Monoclinic AgAlSeTe from first principles

The starting structure is that of AgGaTe2 (I-42d), with Ga replaced by Al and half of the Te replaced by Se in one ordered arrangement.

The geometry is from PBE (GPAW, 500 eV cutoff) under symmetry constraints. Single-point runs followed with the hybrid HSE06@PBE (GPAW). Values from the machine-learned potential PET-OMat-S follow a separate relaxation.

Computing times, on virtual CPUs of a shared server
Method | k-points | One run
PBE (GPAW) | 5×5×4 | 2.8 min on 2 CPUs
HSE06@PBE (GPAW) | 3×3×2 | 2 min on 2 CPUs
PET-OMat-S | n/a | under 1 s on 1 CPU
One run is the wall time to compute the 8-atom cell from scratch, at fixed geometry with those k-points, plus any analysis of its bands, orbitals and charges, which differs between methods.

Spin-orbit coupling is left out of the properties listed below, though the crystal holds Te.

Property | Method and value
Band gap (eV) | PBE gives 1.01, HSE06@PBE gives 1.91
Formation energy (eV/atom) | PBE gives −0.479, PET-OMat-S gives −0.487
Volume per atom (Å³) | PBE gives 28.18, PET-OMat-S gives 28.25
Bulk modulus (GPa) | PET-OMat-S gives 46
Harmonic-mean electron mass (m_e) | PBE gives 0.112
Harmonic-mean hole mass (m_e) | PBE gives 0.27

In PBE the gap is direct.

At 0 K, PET-OMat-S finds no imaginary vibration in a supercell of 64 atoms.

The crystal is monoclinic (Cc). Its primitive cell in JSON:
{"lattice_angstrom": [[4.3917, -4.3948, -0.0619], [4.3917, 4.3948, -0.0619], [-4.4752, 0.0, 5.9025]], "species": ["Al", "Al", "Se", "Se", "Ag", "Ag", "Te", "Te"], "fractional": [[0.499, 0.7718, 0.5005], [0.7718, 0.499, 0.0005], [0.8465, 0.1287, 0.7508], [0.1287, 0.8465, 0.2508], [0.9961, 0.2304, 0.4992], [0.2304, 0.9961, 0.9992], [0.6271, 0.4004, 0.2495], [0.4004, 0.6271, 0.7495]]}